Crystal record: Hf2SnVO8 (Cmm2)

Hf2SnVO8 was modelled from Hf2ZrTiO8 (Cmm2; itself made from TiO2 by substitution) by replacing Zr by Sn, then replacing Ti by V.

We optimised the atoms and lattice with plane-wave r2SCAN in our DFT code, keeping the symmetry. For comparison we relaxed it with the hybrid HSE06 (our DFT code) and PBEsol (our DFT code).

Computing times, on virtual CPUs of a shared AMD EPYC server
Method | k-points | One run
r2SCAN (our DFT code) | 7×7×5 | 2.1 min on 2 CPUs
PBEsol (our DFT code) | 7×7×5 | 2.1 min on 1 CPU
LAK (VASP) | 7×7×5 | not given
HSE06 (our DFT code) | 7×7×5 | 79 s on 12 CPUs
revPBE0 (our DFT code) | 4×4×3 | 1.8 min on 2 CPUs
PBEsol+DMFT (w2dynamics) | 8×8×6 | not given
One run is the wall time to compute the 12-atom cell from scratch, at fixed geometry with those k-points, plus any analysis of its bands, orbitals and charges, which differs between methods. Semilocal runs correct the energies, forces and stresses of revPBE0 (our DFT code) for a coarse k-mesh, and a single run's time leaves them out. DMFT's k-points and times are for primitive cells, which can have fewer atoms, and one run covers its bands and all the iterations of its loop.

Bulk Hf2SnVO8 was computed with parallel spins. At its relaxed geometry under PBEsol, the lower of two antiparallel starts ends within 15 meV per magnetic atom, so the true order is left open.

data_Hf2SnVO8
_symmetry_space_group_name_H-M 'Cmm2'
_symmetry_Int_Tables_number 35
_cell_length_a 6.682
_cell_length_b 6.689
_cell_length_c 6.308
_cell_angle_alpha 90
_cell_angle_beta 90
_cell_angle_gamma 90
loop_
_atom_site_label
_atom_site_fract_x
_atom_site_fract_y
_atom_site_fract_z
O1 0.2872 0 0.2497
O2 0 0.1911 0.0135
O3 0.3071 0 0.7474
O4 0 0.1931 0.4892
V1 0 0 0.252
Sn1 0 0.5 0.4933
Hf1 0 0.5 0.0041
Hf2 0 0 0.7507

Property | r2SCAN | HSE06 | PBEsol
Band gap (eV) | 0.67 | 2.84 | 0.00
Formation energy (eV/atom) | −2.950 | −2.821 | −2.726
Spin moment per atom (μB) | 0.08 | 0.08 | 0.08
Volume per atom (Å³) | 11.75 | 11.70 | 11.71
Bulk modulus (GPa) | n/a | n/a | 219
Harmonic-mean electron mass (m_e) | n/a | 3.600 | n/a

In r2SCAN the valence edge is mainly V d and O p; the conduction edge is mainly V d. revPBE0 typically makes a semiconductor's gap 0.6 eV too wide. The hybrid revPBE0 in our DFT code disagrees on the band gap, giving 3.72 eV. Dynamical mean-field theory (PBEsol+DMFT in w2dynamics; U = 5.8 eV and J = 0.64 eV on V d; a static U of 8 eV on O p) describes the paramagnet at 600 K. Such results depend on U and J, and a gap is typically 0.6 eV off. The paramagnet is an insulator, whose states are 81% V d just below the gap and 84% just above. It has a gap of about 0.7 eV and unscreened d moments of up to 1.0 μB.

At 0 K, r2SCAN finds no imaginary vibration at the zone centre.